Relaxed structures: Rb2S

The outermost plane of Rb on both faces of a (111) film of Rb2S was replaced by Na, K or Cs. The film has 6 atoms in its cell. They relaxed, at the in-plane lattice that an earlier step gave it.

A (111) film of Rb2S, about 9 Å thick, relaxed in PBE (Quantum ESPRESSO):
6
Lattice="5.5369 0 0 -2.7684 4.7951 0 0 0 19.7817" pbc="T T F"
Rb 0 0 6.492
S 2.768 1.598 7.617
Rb 0 3.197 8.768
Rb 2.768 1.598 11.014
S 0 3.197 12.165
Rb 0 0 13.29

A (111) film of Rb2S, about 9 Å thick, relaxed in WC (SIESTA):
6
Lattice="5.5369 0 0 -2.7684 4.7951 0 0 0 19.7817" pbc="T T F"
Rb 0 0 6.657
S 2.768 1.598 7.693
Rb 0 3.197 8.799
Rb 2.768 1.598 10.983
S 0 3.197 12.088
Rb 0 0 13.124

A (111) film of Rb2S, about 9 Å thick, with Na for the outermost Rb, relaxed in PBE (Quantum ESPRESSO):
6
Lattice="5.5369 0 0 -2.7684 4.7951 0 0 0 19.8025" pbc="T T F"
Na 0 0 6.965
S 2.768 1.598 7.662
Rb 0 3.197 8.723
Rb 2.768 1.598 11.079
S 0 3.197 12.141
Na 0 0 12.837

A (111) film of Rb2S, about 9 Å thick, with Na for the outermost Rb, relaxed in WC (SIESTA):
6
Lattice="5.5369 0 0 -2.7684 4.7951 0 0 0 19.8025" pbc="T T F"
Na 0 0 7.1
S 2.768 1.598 7.744
Rb 0 3.197 8.754
Rb 2.768 1.598 11.049
S 0 3.197 12.059
Na 0 0 12.703

A (111) film of Rb2S, about 9 Å thick, with K for the outermost Rb, relaxed in PBE (Quantum ESPRESSO):
6
Lattice="5.5369 0 0 -2.7684 4.7951 0 0 0 19.8025" pbc="T T F"
K 0 0 6.686
S 2.768 1.598 7.636
Rb 0 3.197 8.769
Rb 2.768 1.598 11.034
S 0 3.197 12.167
K 0 0 13.117

A (111) film of Rb2S, about 9 Å thick, with K for the outermost Rb, relaxed in WC (SIESTA):
6
Lattice="5.5369 0 0 -2.7684 4.7951 0 0 0 19.8025" pbc="T T F"
K 0 0 6.829
S 2.768 1.598 7.709
Rb 0 3.197 8.799
Rb 2.768 1.598 11.004
S 0 3.197 12.094
K 0 0 12.973

A (111) film of Rb2S, about 9 Å thick, with Cs for the outermost Rb, relaxed in PBE (Quantum ESPRESSO):
6
Lattice="5.5369 0 0 -2.7684 4.7951 0 0 0 19.8025" pbc="T T F"
Cs 0 0 6.278
S 2.768 1.598 7.628
Rb 0 3.197 8.784
Rb 2.768 1.598 11.018
S 0 3.197 12.174
Cs 0 0 13.525

A (111) film of Rb2S, about 9 Å thick, with Cs for the outermost Rb, relaxed in WC (SIESTA):
6
Lattice="5.5369 0 0 -2.7684 4.7951 0 0 0 19.8025" pbc="T T F"
Cs 0 0 6.454
S 2.768 1.598 7.699
Rb 0 3.197 8.816
Rb 2.768 1.598 10.987
S 0 3.197 12.104
Cs 0 0 13.349
